Computed properties of W3GaC (Pm-3m)

This crystal was built from Mn3GaC (Pm-3m) by replacing Mn by W.

The geometry is from PBEsol (VASP, 520 eV cutoff) under symmetry constraints. Values from the machine-learned potential SevenNet-l3i5 follow a separate relaxation.

Computing times, on virtual CPUs of a shared server
Method | k-points | One run
PBEsol (VASP) | 10×10×10 | not given
r2SCAN (GPAW) | 10×10×10 | 3.8 min on 2 CPUs
SevenNet-l3i5 | n/a | under 1 s on 1 CPU
One run is the wall time to compute the 5-atom cell from scratch, at fixed geometry with those k-points, plus any analysis of its bands, orbitals and charges, which differs between methods.

A machine-learned potential finds that this structure, once disturbed, distorts and gains at least 65 meV per atom. The formation energy's elemental references include diamond-cubic C. The plasma energy is the unscreened one, from the bands' slopes on the Fermi surface, which was sampled on a fine grid of its own, and not on the k-mesh. It is not the plasmon's energy, which is shifted by transitions between bands. Among metals that have been measured, Drude fits to optical data mostly come within 10% of such values for simple and noble metals. They are up to about 40% lower for transition metals and their compounds, and lower still for strongly correlated ones. Spin-orbit coupling can matter with W: in tests on metals with 5d elements, it lowered the plasma energy by 5% typically and 17% at most. The product ρλ of resistivity and mean free path follows from the Fermi surface alone, which was sampled on a fine grid of its own, and not on the k-mesh. It assumes one mean free path λ for all electrons, and gives neither ρ nor λ by itself. The smaller it is, the less resistivity a thin film's or wire's surfaces add. As a guide to real films it is rough: among metals that have been measured, fits to resistivity against thickness match it for some, and are larger for most, at times tenfold. Spin-orbit coupling can matter with W: in tests on W and Pt, it raised ρλ by 10 to 25%.

The crystal is cubic (Pm-3m). Its primitive cell in extended XYZ format, in Å:
5
Lattice="4.1186 0 0 0 4.1186 0 0 0 4.1186" pbc="T T T"
C 2.059 2.059 2.059
W 0 2.059 2.059
W 2.059 2.059 0
W 2.059 0 2.059
Ga 0 0 0

Property | Method and value
Formation energy (eV/atom) | PBEsol gives 0.283, SevenNet-l3i5 gives 0.247
Volume per atom (Å³) | PBEsol gives 13.97, SevenNet-l3i5 gives 14.45
Drude plasma energy (mean over directions), in eV | PBEsol gives 5.05
Resistivity times mean free path, ρλ (mean over directions), in 10⁻¹⁶ Ω m² | PBEsol gives 10.6

It has no band gap in PBEsol, and the states at the Fermi level are mainly W d.

At 0 K, PBEsol finds no imaginary vibration at the zone centre, though SevenNet-l3i5 finds it unstable, with imaginary vibration at the zone centre (down to 56i cm⁻¹). In PBEsol it is unstable against its elements.